Relaxed structures: TiWAl

Hydrostatic pressure was applied to TiWAl. The atoms and the lattice relaxed at each pressure.

TiWAl (P-6m2), at 2.5 GPa, relaxed in PBEsol:
{"group": "P-6m2", "cell": {"a": 4.474, "c": 2.651}, "sites": [["Al", "1a", 0, 0, 0], ["Ti", "1d", "1/3", "2/3", 0.5], ["W", "1f", "2/3", "1/3", 0.5]]}

TiWAl (P-6m2), at 5 GPa, relaxed in PBEsol:
{"group": "P-6m2", "cell": {"a": 4.453, "c": 2.64}, "sites": [["Al", "1a", 0, 0, 0], ["Ti", "1d", "1/3", "2/3", 0.5], ["W", "1f", "2/3", "1/3", 0.5]]}

TiWAl (P-6m2), at 7.5 GPa, relaxed in PBEsol:
{"group": "P-6m2", "cell": {"a": 4.434, "c": 2.629}, "sites": [["Al", "1a", 0, 0, 0], ["Ti", "1d", "1/3", "2/3", 0.5], ["W", "1f", "2/3", "1/3", 0.5]]}
